Cs2Ge2Cl3I3 (P-4m2)

This crystal was modelled from Cs2Pb2Cl3I3 (P-4m2; itself made from CsPbI3 by substitution) by replacing Pb by Ge.

Our DFT code relaxed the cell in PBE, with our DFT code's soft PAW datasets, plane waves to 420 eV, Gaussian smearing of 0.02 eV. That geometry also served for the hybrid HSE06@PBE (GPAW). A copy was also relaxed with the machine-learned potential PET-OMAD-S.

Computing times, on virtual CPUs of a shared Intel Xeon (Granite Rapids) server
Method | k-points | One run
PBE (our DFT code) | 4×4×2 | 17 s on 1 CPU
HSE06@PBE (GPAW) | 2×2×1 | not given
PET-OMAD-S | n/a | under 1 s on 1 CPU
One run is the wall time to compute the 10-atom cell from scratch, at fixed geometry with those k-points, plus any analysis of its bands, orbitals and charges, which differs between methods.

A machine-learned potential finds that this structure, once disturbed, distorts and gains at least 62 meV per atom. Spin-orbit coupling is left out of the properties listed below, though the crystal holds I. The formation energy's elemental references include the I2 molecule.

The crystal is tetragonal, P-4m2 (No. 115), with a = 5.755 Å, c = 11.376 Å. Its sites are Cl 2g (1/2, 0, 0.2250), 1a (0, 0, 0); I 2g (0, 1/2, 0.2448), 1d (0, 0, 1/2); Cs 1b (1/2, 1/2, 0), 1c (1/2, 1/2, 1/2); Ge 2e (0, 0, 0.2292).

Property | Method and value
Band gap (eV) | PBE gives 0.78, HSE06@PBE gives 1.40
Formation energy (eV/atom) | PBE gives −1.107, PET-OMAD-S gives −1.137
Volume per atom (Å³) | PBE gives 37.68, PET-OMAD-S gives 34.47
Harmonic-mean electron mass (m_e) | PBE gives 0.180
Harmonic-mean hole mass (m_e) | PBE gives 0.09
Highest TO phonon at Γ (cm⁻¹) | PBE gives 156, PET-OMAD-S gives 168

In PBE the gap is direct; the valence edge is mainly I p, Ge s and Cl p; the conduction edge is mainly Ge p. Local-orbital PBEsol in the program SIESTA disagrees on the band gap, giving 0.43 eV.

At 0 K, PBE finds it unstable, with imaginary vibration at the zone centre (down to 181i cm⁻¹).